Relaxed structures: CaY2HfP4

One point defect at a time was put into CaY2HfP4: Ca vacancy; Hf-on-Y antisite (site 1 of 2); Y vacancy (site 2 of 2). The perfect cell has 32 atoms. Its lattice was held, and the atoms relaxed.

A neutral Ca vacancy in CaY2HfP4 (P2/m), 32-atom cell, relaxed in r2SCAN:
{"group": "C2/m", "cell": {"a": 13.588, "b": 15.755, "c": 7.937, "beta": 124.99}, "sites": [["Ca", "2b", 0, 0.5, 0], ["Ca", "4g", 0, 0.2489, 0], ["Hf", "8j", 0.2471, 0.1243, 0.4965], ["P", "4i", 0.2465, 0, 0.2661], ["P", "4i", 0.2485, 0, 0.7355], ["P", "8j", 0.0079, 0.3748, 0.2628], ["P", "8j", 0.0121, 0.1233, 0.265], ["P", "8j", 0.2488, 0.25, 0.7345], ["Y", "2c", 0, 0, 0.5], ["Y", "2d", 0, 0.5, 0.5], ["Y", "4h", 0, 0.2497, 0.5], ["Y", "8j", 0.2452, 0.1237, 0.9999]]}

A neutral Ca vacancy in CaY2HfP4 (P2/m), 32-atom cell, relaxed in PBEsol:
{"group": "C2/m", "cell": {"a": 13.405, "b": 15.537, "c": 7.831, "beta": 124.92}, "sites": [["Ca", "2b", 0, 0.5, 0], ["Ca", "4g", 0, 0.2488, 0], ["Hf", "8j", 0.2484, 0.1245, 0.4983], ["P", "4i", 0.2449, 0, 0.2639], ["P", "4i", 0.2491, 0, 0.7367], ["P", "8j", 0.0074, 0.3744, 0.2622], ["P", "8j", 0.0118, 0.1218, 0.2614], ["P", "8j", 0.249, 0.2498, 0.7353], ["Y", "2c", 0, 0, 0.5], ["Y", "2d", 0, 0.5, 0.5], ["Y", "4h", 0, 0.2484, 0.5], ["Y", "8j", 0.2458, 0.1238, 0.0001]]}

A neutral Hf-on-Y antisite (site 1 of 2) in CaY2HfP4 (P2/m), 32-atom cell, relaxed in r2SCAN:
{"group": "C2/m", "cell": {"a": 13.588, "b": 15.755, "c": 7.937, "beta": 124.99}, "sites": [["Ca", "8j", 0.2497, 0.1248, 0.9999], ["Hf", "2a", 0, 0, 0], ["Hf", "2c", 0, 0, 0.5], ["Hf", "2d", 0, 0.5, 0.5], ["Hf", "4h", 0, 0.2493, 0.5], ["P", "4i", 0.2406, 0, 0.7361], ["P", "4i", 0.2477, 0, 0.2507], ["P", "8j", 0.0008, 0.12, 0.2554], ["P", "8j", 0.0015, 0.375, 0.2688], ["P", "8j", 0.2395, 0.2493, 0.7353], ["Y", "2b", 0, 0.5, 0], ["Y", "4g", 0, 0.2488, 0], ["Y", "8j", 0.2491, 0.1248, 0.4985]]}

A neutral Hf-on-Y antisite (site 1 of 2) in CaY2HfP4 (P2/m), 32-atom cell, relaxed in PBEsol:
{"group": "C2/m", "cell": {"a": 13.405, "b": 15.537, "c": 7.831, "beta": 124.92}, "sites": [["Ca", "8j", 0.2498, 0.1248, 0.0001], ["Hf", "2a", 0, 0, 0], ["Hf", "2c", 0, 0, 0.5], ["Hf", "2d", 0, 0.5, 0.5], ["Hf", "4h", 0, 0.2478, 0.5], ["P", "4i", 0.241, 0, 0.7371], ["P", "4i", 0.2483, 0, 0.2507], ["P", "8j", 0.0005, 0.1203, 0.2552], ["P", "8j", 0.0011, 0.3747, 0.2676], ["P", "8j", 0.2405, 0.2493, 0.737], ["Y", "2b", 0, 0.5, 0], ["Y", "4g", 0, 0.249, 0], ["Y", "8j", 0.2494, 0.1248, 0.4986]]}

A neutral Y vacancy (site 2 of 2) in CaY2HfP4 (P2/m), 32-atom cell, relaxed in r2SCAN:
{"group": "C2/m", "cell": {"a": 13.588, "b": 15.755, "c": 7.937, "beta": 124.99}, "sites": [["Ca", "2a", 0, 0, 0], ["Ca", "2b", 0, 0.5, 0], ["Ca", "4g", 0, 0.251, 0], ["Hf", "8j", 0.2458, 0.1241, 0.4972], ["P", "4i", 0.2416, 0, 0.7208], ["P", "4i", 0.2494, 0.5, 0.7364], ["P", "8j", 0.008, 0.3754, 0.2623], ["P", "8j", 0.0125, 0.1244, 0.2686], ["P", "8j", 0.2486, 0.2496, 0.7345], ["Y", "2d", 0, 0.5, 0.5], ["Y", "4h", 0, 0.2499, 0.5], ["Y", "8j", 0.2442, 0.1236, 0.99]]}

A neutral Y vacancy (site 2 of 2) in CaY2HfP4 (P2/m), 32-atom cell, relaxed in PBEsol:
{"group": "C2/m", "cell": {"a": 13.405, "b": 15.537, "c": 7.831, "beta": 124.92}, "sites": [["Ca", "2a", 0, 0, 0], ["Ca", "2b", 0, 0.5, 0], ["Ca", "4g", 0, 0.2489, 0], ["Hf", "8j", 0.2475, 0.1244, 0.4982], ["P", "4i", 0.2398, 0, 0.7196], ["P", "4i", 0.2494, 0.5, 0.737], ["P", "8j", 0.0075, 0.3749, 0.2606], ["P", "8j", 0.0123, 0.1222, 0.272], ["P", "8j", 0.2491, 0.2499, 0.7354], ["Y", "2d", 0, 0.5, 0.5], ["Y", "4h", 0, 0.2497, 0.5], ["Y", "8j", 0.2453, 0.1237, 0.9913]]}
